Relaxed structures: Cd3SSeTe

Films of Cd3SSeTe with (010) faces were cut to different thicknesses. Each has the bulk's composition, and bare surfaces. Indices refer to the conventional cell of the ordered crystal (Cc). The in-plane lattice was held at the bulk's, and all atoms relaxed.

Cd3SSeTe (Cc), relaxed in HSE06:
{"group": "Cc", "cell": {"a": 13.127, "b": 7.596, "c": 8.364, "beta": 121.36}, "sites": [["Cd", "4a", 0.0808, 0.4342, 0.5142], ["Cd", "4a", 0.2636, 0.0822, 0.0036], ["Cd", "4a", 0.4046, 0.3959, 0.4813], ["S", "4a", 0.3749, 0.0781, 0.3681], ["Se", "4a", 0.2091, 0.417, 0.886], ["Te", "4a", 0.0429, 0.0883, 0.3744]]}

Cd3SSeTe (Cc), relaxed in PBEsol:
{"group": "Cc", "cell": {"a": 12.978, "b": 7.512, "c": 8.275, "beta": 121.32}, "sites": [["Cd", "4a", 0.0809, 0.434, 0.5166], ["Cd", "4a", 0.2637, 0.0816, 0.0028], ["Cd", "4a", 0.4044, 0.3949, 0.48], ["S", "4a", 0.3746, 0.0773, 0.3665], ["Se", "4a", 0.2095, 0.4173, 0.8881], ["Te", "4a", 0.0427, 0.0888, 0.3735]]}

Cd3SSeTe (Cc), relaxed in r2SCAN+D4:
{"group": "Cc", "cell": {"a": 13.04, "b": 7.558, "c": 8.319, "beta": 121.3}, "sites": [["Cd", "4a", 0.0811, 0.4348, 0.5173], ["Cd", "4a", 0.2637, 0.0812, 0.0026], ["Cd", "4a", 0.4042, 0.3957, 0.4796], ["S", "4a", 0.3746, 0.078, 0.3663], ["Se", "4a", 0.2094, 0.4165, 0.8884], ["Te", "4a", 0.0428, 0.0899, 0.3734]]}

The (010) surface of Cd3SSeTe (Cc), 3.8 Å film, relaxed in HSE06:
12
Lattice="11.3135 0.0064 0 -1.1394 8.2871 0 0 0 14.5776" pbc="T T F"
Te 4.905 2.6 6.051
Se 8.337 5.467 6.375
S 0.336 8.15 6.754
Cd 2.355 2.164 7.055
Cd 5.888 4.977 7.095
Cd 9.248 7.752 7.198
Cd 9.818 3.608 7.38
Cd 6.458 0.834 7.483
Cd 1.785 6.308 7.523
S 0.906 4.006 7.824
Se 8.907 1.324 8.203
Te 4.336 6.744 8.526

The (010) surface of Cd3SSeTe (Cc), 3.8 Å film, relaxed in PBEsol:
12
Lattice="11.1924 0.001 0 -1.1312 8.1961 0 0 0 14.5776" pbc="T T F"
Te 4.849 2.571 6.047
Se 8.252 5.391 6.347
S 0.331 8.059 6.684
Cd 2.32 2.148 7.059
Cd 5.824 4.925 7.098
Cd 9.147 7.659 7.186
Cd 9.713 3.561 7.392
Cd 6.389 0.827 7.48
Cd 1.754 6.247 7.518
S 0.897 3.961 7.893
Se 8.818 1.293 8.231
Te 4.283 6.669 8.531

The (010) surface of Cd3SSeTe (Cc), 3.8 Å film, relaxed in r2SCAN:
12
Lattice="11.2939 0.0008 0 -1.1416 8.2744 0 0 0 14.5776" pbc="T T F"
Te 4.896 2.594 6.039
Se 8.319 5.455 6.367
S 0.332 8.136 6.733
Cd 2.351 2.162 7.059
Cd 5.875 4.965 7.102
Cd 9.228 7.734 7.202
Cd 9.799 3.597 7.376
Cd 6.446 0.828 7.476
Cd 1.78 6.299 7.518
S 0.903 3.999 7.844
Se 8.89 1.317 8.211
Te 4.325 6.732 8.538

The (010) surface of Cd3SSeTe (Cc), 3.8 Å film, relaxed in r2SCAN+D4:
12
Lattice="11.248 -0.0034 0 -1.14 8.2411 0 0 0 14.5776" pbc="T T F"
Te 4.877 2.578 6.023
Se 8.284 5.429 6.346
S 0.329 8.1 6.707
Cd 2.341 2.154 7.057
Cd 5.847 4.943 7.098
Cd 9.185 7.703 7.199
Cd 9.755 3.582 7.379
Cd 6.417 0.823 7.479
Cd 1.771 6.275 7.52
S 0.899 3.98 7.871
Se 8.854 1.308 8.231
Te 4.307 6.698 8.555

The (010) surface of Cd3SSeTe (Cc), 7.5 Å film, relaxed in HSE06:
24
Lattice="11.3135 0.0064 0 -1.1394 8.2871 0 0 0 18.3337" pbc="T T F"
Te 4.724 2.82 6.122
Se 8.31 5.501 6.427
S 0.243 8.247 6.61
Cd 6.409 0.973 7.154
Cd 9.836 3.724 7.416
Cd 1.588 6.361 7.361
Cd 2.55 1.934 7.673
Cd 6.179 4.629 7.693
Cd 9.395 7.548 7.681
Te 4.288 6.787 7.921
Se 8.842 1.373 8.041
S 0.914 4.038 8.089
S 6.571 4.041 10.244
Se 3.185 1.369 10.292
Te 9.945 6.791 10.413
Cd 0.523 4.626 10.64
Cd 8.207 1.937 10.661
Cd 3.739 7.545 10.652
Cd 4.179 3.721 10.918
Cd 7.245 6.365 10.972
Cd 0.752 0.97 11.18
S 5.899 8.25 11.723
Se 2.653 5.498 11.906
Te 10.381 2.823 12.212

The (010) surface of Cd3SSeTe (Cc), 7.5 Å film, relaxed in PBEsol:
24
Lattice="11.1924 0.001 0 -1.1312 8.1961 0 0 0 18.3337" pbc="T T F"
Te 4.66 2.801 6.142
Se 8.21 5.445 6.435
S 0.227 8.164 6.611
Cd 6.323 0.981 7.213
Cd 1.554 6.308 7.418
Cd 9.718 3.698 7.466
Cd 2.531 1.9 7.703
Cd 6.131 4.548 7.732
Cd 9.302 7.445 7.724
Te 4.251 6.693 7.923
Se 8.755 1.345 8.056
S 0.915 3.981 8.096
S 6.511 3.981 10.238
Se 3.159 1.345 10.277
Te 9.847 6.694 10.411
Cd 8.127 1.9 10.631
Cd 0.535 4.548 10.602
Cd 3.705 7.444 10.61
Cd 4.122 3.697 10.867
Cd 7.15 6.309 10.916
Cd 0.726 0.981 11.121
S 5.823 8.164 11.723
Se 2.614 5.444 11.898
Te 10.256 2.802 12.192

The (010) surface of Cd3SSeTe (Cc), 7.5 Å film, relaxed in r2SCAN:
24
Lattice="11.2939 0.0008 0 -1.1416 8.2744 0 0 0 18.3337" pbc="T T F"
Te 4.713 2.81 6.107
Se 8.294 5.493 6.421
S 0.23 8.24 6.607
Cd 6.388 0.981 7.188
Cd 9.812 3.729 7.446
Cd 1.566 6.363 7.397
Cd 2.553 1.928 7.678
Cd 6.178 4.599 7.693
Cd 9.376 7.526 7.7
Te 4.283 6.762 7.911
Se 8.832 1.365 8.047
S 0.92 4.022 8.098
S 6.567 4.022 10.236
Se 3.185 1.365 10.287
Te 9.93 6.762 10.423
Cd 0.531 4.598 10.641
Cd 3.729 7.525 10.633
Cd 8.2 1.928 10.656
Cd 4.165 3.729 10.888
Cd 7.213 6.363 10.937
Cd 0.741 0.981 11.146
S 5.877 8.241 11.727
Se 2.647 5.493 11.912
Te 10.359 2.811 12.226

The (010) surface of Cd3SSeTe (Cc), 7.5 Å film, relaxed in r2SCAN+D4:
24
Lattice="11.248 -0.0034 0 -1.14 8.2411 0 0 0 18.3337" pbc="T T F"
Te 4.69 2.798 6.097
Se 8.259 5.467 6.408
S 0.226 8.208 6.595
Cd 6.357 0.978 7.197
Cd 1.555 6.339 7.404
Cd 9.77 3.714 7.452
Cd 2.542 1.92 7.675
Cd 6.154 4.573 7.69
Cd 9.333 7.492 7.696
Te 4.265 6.728 7.927
Se 8.796 1.355 8.059
S 0.919 4.002 8.109
S 6.543 4 10.224
Se 3.172 1.357 10.275
Te 9.889 6.726 10.407
Cd 0.53 4.575 10.644
Cd 3.709 7.494 10.638
Cd 8.166 1.919 10.659
Cd 4.146 3.715 10.881
Cd 7.179 6.337 10.93
Cd 0.733 0.979 11.136
S 5.85 8.206 11.738
Se 2.635 5.469 11.925
Te 10.315 2.796 12.236

The (010) surface of Cd3SSeTe (Cc), 11.3 Å film, relaxed in HSE06:
36
Lattice="11.3135 0.0064 0 -1.1394 8.2871 0 0 0 22.0897" pbc="T T F"
Te 4.69 2.906 6.166
Se 8.227 5.519 6.429
S 1.366 0.013 6.573
Cd 6.353 0.997 7.082
Cd 1.592 6.422 7.292
Cd 9.8 3.755 7.355
Cd 9.363 7.581 7.603
Cd 2.533 1.955 7.704
Cd 6.164 4.645 7.827
S 0.903 4.078 7.941
Te 4.281 6.822 7.94
Se 8.793 1.391 7.955
Se 3.183 1.407 10.313
S 6.547 4.027 10.336
Te 9.92 6.812 10.303
Cd 0.498 4.707 10.423
Cd 8.091 1.923 10.525
Cd 3.754 7.655 10.608
Cd 4.324 3.511 11.482
Cd 7.521 6.067 11.565
Cd 1.067 0.563 11.667
Te 10.49 2.669 11.787
Se 2.614 5.551 11.776
S 5.978 8.171 11.754
Se 8.223 5.534 14.135
S 0.334 8.221 14.148
Te 4.851 2.679 14.15
Cd 6.733 0.501 14.262
Cd 1.963 6.099 14.386
Cd 9.932 3.438 14.486
Cd 9.23 7.899 14.735
Cd 2.162 2.279 14.798
Cd 5.783 5.141 15.008
S 0.797 4.156 15.516
Se 8.797 1.375 15.66
Te 4.12 7.049 15.924

The (010) surface of Cd3SSeTe (Cc), 11.3 Å film, relaxed in PBEsol:
36
Lattice="11.1924 0.001 0 -1.1312 8.1961 0 0 0 22.0897" pbc="T T F"
Te 4.627 2.886 6.208
Se 8.123 5.46 6.453
S 1.35 0.019 6.588
Cd 6.264 1.003 7.175
Cd 9.682 3.732 7.433
Cd 1.559 6.366 7.378
Cd 9.264 7.489 7.637
Cd 2.507 1.924 7.746
Cd 6.111 4.57 7.877
Se 8.706 1.367 7.995
S 0.903 4.019 7.97
Te 4.243 6.727 7.98
Se 3.145 1.399 10.318
S 6.481 3.967 10.346
Te 9.816 6.727 10.299
Cd 0.497 4.644 10.419
Cd 8.008 1.889 10.532
Cd 3.709 7.579 10.605
Cd 4.275 3.481 11.485
Cd 7.443 5.987 11.558
Cd 1.062 0.546 11.671
S 5.916 8.065 11.744
Te 10.381 2.629 11.79
Se 2.579 5.497 11.772
Te 4.808 2.629 14.11
Se 8.141 5.465 14.094
S 0.337 8.117 14.12
Cd 6.677 0.472 14.213
Cd 1.941 6.022 14.343
Cd 9.83 3.391 14.453
Cd 2.125 2.268 14.712
Cd 9.117 7.83 14.657
Cd 5.699 5.101 14.915
S 0.784 4.117 15.502
Se 8.689 1.362 15.637
Te 4.061 6.984 15.882

The (010) surface of Cd3SSeTe (Cc), 11.3 Å film, relaxed in r2SCAN:
36
Lattice="11.2939 0.0008 0 -1.1416 8.2744 0 0 0 22.0897" pbc="T T F"
Te 4.677 2.898 6.151
Se 8.209 5.508 6.421
S 1.358 0.02 6.564
Cd 6.327 1.004 7.12
Cd 1.572 6.428 7.331
Cd 9.774 3.761 7.392
Cd 9.339 7.566 7.606
Cd 2.53 1.953 7.704
Cd 6.157 4.619 7.824
S 0.908 4.065 7.946
Se 8.779 1.384 7.965
Te 4.274 6.799 7.952
Se 3.179 1.411 10.305
S 6.539 4.007 10.328
Te 9.906 6.785 10.296
Cd 0.507 4.686 10.425
Cd 8.077 1.906 10.529
Cd 3.745 7.651 10.611
Cd 4.315 3.513 11.479
Cd 7.506 6.043 11.56
Cd 1.078 0.549 11.665
Te 10.476 2.648 11.793
Se 2.609 5.548 11.784
S 5.968 8.144 11.761
Te 4.845 2.662 14.137
Se 8.208 5.521 14.125
S 0.338 8.202 14.144
Cd 6.728 0.482 14.265
Cd 1.959 6.09 14.385
Cd 9.91 3.429 14.483
Cd 9.204 7.898 14.697
Cd 2.143 2.29 14.759
Cd 5.756 5.141 14.969
S 0.787 4.157 15.525
Se 8.779 1.371 15.668
Te 4.106 7.036 15.939

The (010) surface of Cd3SSeTe (Cc), 11.3 Å film, relaxed in r2SCAN+D4:
36
Lattice="11.248 -0.0034 0 -1.14 8.2411 0 0 0 22.0897" pbc="T T F"
Te 4.656 2.887 6.148
Se 8.173 5.483 6.417
S 1.353 0.021 6.561
Cd 6.295 0.998 7.135
Cd 1.563 6.403 7.347
Cd 9.732 3.745 7.407
Cd 9.296 7.534 7.609
Cd 2.519 1.945 7.707
Cd 6.134 4.594 7.828
Se 8.742 1.374 7.982
S 0.907 4.044 7.961
Te 4.257 6.765 7.976
Se 3.164 1.41 10.299
S 6.513 3.984 10.323
Te 9.863 6.749 10.289
Cd 0.505 4.662 10.433
Cd 8.043 1.892 10.538
Cd 3.724 7.628 10.62
Cd 4.294 3.507 11.47
Cd 7.473 6.013 11.551
Cd 1.075 0.542 11.657
Te 10.433 2.629 11.801
Se 2.595 5.531 11.79
S 5.943 8.104 11.767
Te 4.827 2.645 14.114
Se 8.172 5.494 14.107
S 0.337 8.165 14.128
Cd 6.704 0.474 14.262
Cd 1.949 6.066 14.382
Cd 9.866 3.414 14.481
Cd 2.133 2.283 14.743
Cd 9.162 7.866 14.682
Cd 5.725 5.119 14.954
S 0.783 4.141 15.529
Se 8.743 1.362 15.673
Te 4.086 7.008 15.941
